Relaxed structures: Gd2La2ON3

In Gd2La2ON3, every Gd atom was replaced by Y or Ag. Each began in the structure of Gd2La2ON3, and the atoms and the lattice relaxed within its symmetry.

Gd2La2ON3 (Pm), spin-polarized, relaxed in BEEF-vdW (VASP):
{"group": "Pm", "cell": {"a": 6.268, "b": 3.618, "c": 6.311, "beta": 109.22}, "sites": [["Gd", "1a", 0.4937, 0, 0.4943], ["Gd", "1b", 0.0026, 0.5, 0.4989], ["La", "1a", 0.0041, 0, 0.0054], ["La", "1b", 0.5001, 0.5, 0.002], ["N", "1a", 0.2463, 0, 0.7379], ["N", "1a", 0.7553, 0, 0.2664], ["N", "1b", 0.2547, 0.5, 0.2636], ["O", "1b", 0.7433, 0.5, 0.7315]]}

Y2La2ON3 (Pm), relaxed in BEEF-vdW (VASP):
{"group": "Pm", "cell": {"a": 6.195, "b": 3.577, "c": 6.271, "beta": 109.13}, "sites": [["La", "1a", 0.0042, 0, 0.0065], ["La", "1b", 0.5008, 0.5, 0.0025], ["N", "1a", 0.2452, 0, 0.7344], ["N", "1a", 0.757, 0, 0.2716], ["N", "1b", 0.2561, 0.5, 0.2679], ["O", "1b", 0.7403, 0.5, 0.7234], ["Y", "1a", 0.4936, 0, 0.4942], ["Y", "1b", 0.0028, 0.5, 0.4995]]}

Y2La2ON3 (Pm), relaxed in r2SCAN (our DFT code):
{"group": "Pm", "cell": {"a": 6.163, "b": 3.559, "c": 6.247, "beta": 109.12}, "sites": [["La", "1a", 0.0033, 0, 0.0061], ["La", "1b", 0.5007, 0.5, 0.0023], ["N", "1a", 0.2455, 0, 0.7347], ["N", "1a", 0.7573, 0, 0.2726], ["N", "1b", 0.2561, 0.5, 0.2676], ["O", "1b", 0.74, 0.5, 0.7223], ["Y", "1a", 0.4944, 0, 0.4945], ["Y", "1b", 0.0026, 0.5, 0.4999]]}

Y2La2ON3 (Pm), relaxed in HSE06 (our DFT code):
{"group": "Pm", "cell": {"a": 6.145, "b": 3.554, "c": 6.218, "beta": 109.17}, "sites": [["La", "1a", 0.0038, 0, 0.0062], ["La", "1b", 0.5005, 0.5, 0.0024], ["N", "1a", 0.2457, 0, 0.735], ["N", "1a", 0.7567, 0, 0.2718], ["N", "1b", 0.2557, 0.5, 0.2668], ["O", "1b", 0.7407, 0.5, 0.7239], ["Y", "1a", 0.4942, 0, 0.4943], ["Y", "1b", 0.0027, 0.5, 0.4997]]}

Ag2La2ON3 (Pm), relaxed in BEEF-vdW (VASP):
{"group": "Pm", "cell": {"a": 6.054, "b": 3.496, "c": 6.418, "beta": 111.15}, "sites": [["Ag", "1a", 0.0535, 0, 0.5765], ["Ag", "1b", 0.4591, 0.5, 0.9536], ["La", "1a", 0.9628, 0, 0.0314], ["La", "1b", 0.5237, 0.5, 0.4703], ["N", "1a", 0.4604, 0, 0.1706], ["N", "1a", 0.5125, 0, 0.7563], ["N", "1b", 0.9474, 0.5, 0.7401], ["O", "1b", 0.0806, 0.5, 0.3013]]}

Ag2La2ON3 (Pm), relaxed in r2SCAN (our DFT code):
{"group": "Pm", "cell": {"a": 5.924, "b": 3.436, "c": 6.321, "beta": 110.0}, "sites": [["Ag", "1a", 0.0514, 0, 0.5763], ["Ag", "1b", 0.456, 0.5, 0.949], ["La", "1a", 0.9539, 0, 0.0335], ["La", "1b", 0.5293, 0.5, 0.4687], ["N", "1a", 0.4644, 0, 0.1647], ["N", "1a", 0.5084, 0, 0.7539], ["N", "1b", 0.9577, 0.5, 0.7426], ["O", "1b", 0.0791, 0.5, 0.3113]]}

Ag2La2ON3 (Pm), relaxed in HSE06 (our DFT code):
{"group": "Pm", "cell": {"a": 6.128, "b": 3.397, "c": 6.342, "beta": 111.71}, "sites": [["Ag", "1a", 0.0415, 0, 0.5727], ["Ag", "1b", 0.467, 0.5, 0.96], ["La", "1a", 0.9631, 0, 0.0281], ["La", "1b", 0.5168, 0.5, 0.4731], ["N", "1a", 0.4582, 0, 0.1679], ["N", "1a", 0.5169, 0, 0.7677], ["N", "1b", 0.9506, 0.5, 0.728], ["O", "1b", 0.086, 0.5, 0.3024]]}
